Relaxed structures: NbW3S7Se

Biaxial strain was applied to NbW3S7Se in the (0001) plane. Positive strain is tensile. The atoms and the rest of the lattice relaxed, so that the only stress is the imposed one.

NbW3S7Se (P3m1), -1.5% biaxial strain in the (0001) plane, relaxed in r2SCAN+D3(BJ) (VASP):
{"group": "P3m1", "cell": {"a": 3.178, "c": 24.835}, "sites": [["Nb", "1a", 0, 0, 0.8774], ["S", "1a", 0, 0, 0.0628], ["S", "1a", 0, 0, 0.1882], ["S", "1a", 0, 0, 0.5586], ["S", "1c", "2/3", "1/3", 0.3114], ["S", "1c", "2/3", "1/3", 0.4367], ["S", "1c", "2/3", "1/3", 0.8128], ["S", "1c", "2/3", "1/3", 0.9418], ["Se", "1a", 0, 0, 0.69], ["W", "1a", 0, 0, 0.374], ["W", "1c", "2/3", "1/3", 0.1255], ["W", "1c", "2/3", "1/3", 0.6207]]}

NbW3S7Se (P3m1), -1.5% biaxial strain in the (0001) plane, relaxed in rev-vdW-DF2 (VASP):
{"group": "P3m1", "cell": {"a": 3.174, "c": 24.842}, "sites": [["Nb", "1a", 0, 0, 0.8773], ["S", "1a", 0, 0, 0.062], ["S", "1a", 0, 0, 0.1888], ["S", "1a", 0, 0, 0.558], ["S", "1c", "2/3", "1/3", 0.3106], ["S", "1c", "2/3", "1/3", 0.4374], ["S", "1c", "2/3", "1/3", 0.8121], ["S", "1c", "2/3", "1/3", 0.9424], ["Se", "1a", 0, 0, 0.6911], ["W", "1a", 0, 0, 0.3741], ["W", "1c", "2/3", "1/3", 0.1254], ["W", "1c", "2/3", "1/3", 0.6208]]}

NbW3S7Se (P3m1), -0.75% biaxial strain in the (0001) plane, relaxed in r2SCAN+D3(BJ) (VASP):
{"group": "P3m1", "cell": {"a": 3.202, "c": 24.772}, "sites": [["Nb", "1a", 0, 0, 0.8774], ["S", "1a", 0, 0, 0.063], ["S", "1a", 0, 0, 0.1881], ["S", "1a", 0, 0, 0.5588], ["S", "1c", "2/3", "1/3", 0.3115], ["S", "1c", "2/3", "1/3", 0.4365], ["S", "1c", "2/3", "1/3", 0.813], ["S", "1c", "2/3", "1/3", 0.9416], ["Se", "1a", 0, 0, 0.6898], ["W", "1a", 0, 0, 0.3741], ["W", "1c", "2/3", "1/3", 0.1256], ["W", "1c", "2/3", "1/3", 0.6207]]}

NbW3S7Se (P3m1), -0.75% biaxial strain in the (0001) plane, relaxed in rev-vdW-DF2 (VASP):
{"group": "P3m1", "cell": {"a": 3.199, "c": 24.77}, "sites": [["Nb", "1a", 0, 0, 0.8773], ["S", "1a", 0, 0, 0.0622], ["S", "1a", 0, 0, 0.1887], ["S", "1a", 0, 0, 0.5581], ["S", "1c", "2/3", "1/3", 0.3108], ["S", "1c", "2/3", "1/3", 0.4373], ["S", "1c", "2/3", "1/3", 0.8122], ["S", "1c", "2/3", "1/3", 0.9423], ["Se", "1a", 0, 0, 0.6909], ["W", "1a", 0, 0, 0.3741], ["W", "1c", "2/3", "1/3", 0.1254], ["W", "1c", "2/3", "1/3", 0.6207]]}

NbW3S7Se (P3m1), +0.75% biaxial strain in the (0001) plane, relaxed in r2SCAN+D3(BJ) (VASP):
{"group": "P3m1", "cell": {"a": 3.251, "c": 24.653}, "sites": [["Nb", "1a", 0, 0, 0.8773], ["S", "1a", 0, 0, 0.0635], ["S", "1a", 0, 0, 0.1878], ["S", "1a", 0, 0, 0.5591], ["S", "1c", "2/3", "1/3", 0.3119], ["S", "1c", "2/3", "1/3", 0.4362], ["S", "1c", "2/3", "1/3", 0.8133], ["S", "1c", "2/3", "1/3", 0.9412], ["Se", "1a", 0, 0, 0.6894], ["W", "1a", 0, 0, 0.374], ["W", "1c", "2/3", "1/3", 0.1257], ["W", "1c", "2/3", "1/3", 0.6206]]}

NbW3S7Se (P3m1), +0.75% biaxial strain in the (0001) plane, relaxed in rev-vdW-DF2 (VASP):
{"group": "P3m1", "cell": {"a": 3.247, "c": 24.639}, "sites": [["Nb", "1a", 0, 0, 0.8772], ["S", "1a", 0, 0, 0.0627], ["S", "1a", 0, 0, 0.1884], ["S", "1a", 0, 0, 0.5585], ["S", "1c", "2/3", "1/3", 0.3111], ["S", "1c", "2/3", "1/3", 0.4369], ["S", "1c", "2/3", "1/3", 0.8125], ["S", "1c", "2/3", "1/3", 0.9418], ["Se", "1a", 0, 0, 0.6905], ["W", "1a", 0, 0, 0.3741], ["W", "1c", "2/3", "1/3", 0.1256], ["W", "1c", "2/3", "1/3", 0.6207]]}

NbW3S7Se (P3m1), +1.5% biaxial strain in the (0001) plane, relaxed in r2SCAN+D3(BJ) (VASP):
{"group": "P3m1", "cell": {"a": 3.275, "c": 24.596}, "sites": [["Nb", "1a", 0, 0, 0.8773], ["S", "1a", 0, 0, 0.0637], ["S", "1a", 0, 0, 0.1877], ["S", "1a", 0, 0, 0.5593], ["S", "1c", "2/3", "1/3", 0.312], ["S", "1c", "2/3", "1/3", 0.436], ["S", "1c", "2/3", "1/3", 0.8135], ["S", "1c", "2/3", "1/3", 0.941], ["Se", "1a", 0, 0, 0.6892], ["W", "1a", 0, 0, 0.374], ["W", "1c", "2/3", "1/3", 0.1257], ["W", "1c", "2/3", "1/3", 0.6206]]}

NbW3S7Se (P3m1), +1.5% biaxial strain in the (0001) plane, relaxed in rev-vdW-DF2 (VASP):
{"group": "P3m1", "cell": {"a": 3.271, "c": 24.576}, "sites": [["Nb", "1a", 0, 0, 0.8772], ["S", "1a", 0, 0, 0.0628], ["S", "1a", 0, 0, 0.1883], ["S", "1a", 0, 0, 0.5587], ["S", "1c", "2/3", "1/3", 0.3113], ["S", "1c", "2/3", "1/3", 0.4368], ["S", "1c", "2/3", "1/3", 0.8127], ["S", "1c", "2/3", "1/3", 0.9416], ["Se", "1a", 0, 0, 0.6903], ["W", "1a", 0, 0, 0.3741], ["W", "1c", "2/3", "1/3", 0.1256], ["W", "1c", "2/3", "1/3", 0.6207]]}

NbW3S7Se (P3m1), +1.5% biaxial strain in the (0001) plane, other dimensions held, relaxed in r2SCAN+D3(BJ) (VASP):
{"group": "P3m1", "cell": {"a": 3.275, "c": 24.728}, "sites": [["Nb", "1a", 0, 0, 0.8771], ["S", "1a", 0, 0, 0.064], ["S", "1a", 0, 0, 0.1874], ["S", "1a", 0, 0, 0.5597], ["S", "1c", "2/3", "1/3", 0.3124], ["S", "1c", "2/3", "1/3", 0.4358], ["S", "1c", "2/3", "1/3", 0.8136], ["S", "1c", "2/3", "1/3", 0.9405], ["Se", "1a", 0, 0, 0.6889], ["W", "1a", 0, 0, 0.3741], ["W", "1c", "2/3", "1/3", 0.1257], ["W", "1c", "2/3", "1/3", 0.6207]]}

NbW3S7Se (P3m1), +1.5% biaxial strain in the (0001) plane, other dimensions held, relaxed in rev-vdW-DF2 (VASP):
{"group": "P3m1", "cell": {"a": 3.271, "c": 24.73}, "sites": [["Nb", "1a", 0, 0, 0.8772], ["S", "1a", 0, 0, 0.0631], ["S", "1a", 0, 0, 0.1878], ["S", "1a", 0, 0, 0.5591], ["S", "1c", "2/3", "1/3", 0.3117], ["S", "1c", "2/3", "1/3", 0.4364], ["S", "1c", "2/3", "1/3", 0.813], ["S", "1c", "2/3", "1/3", 0.9412], ["Se", "1a", 0, 0, 0.69], ["W", "1a", 0, 0, 0.3741], ["W", "1c", "2/3", "1/3", 0.1255], ["W", "1c", "2/3", "1/3", 0.6208]]}
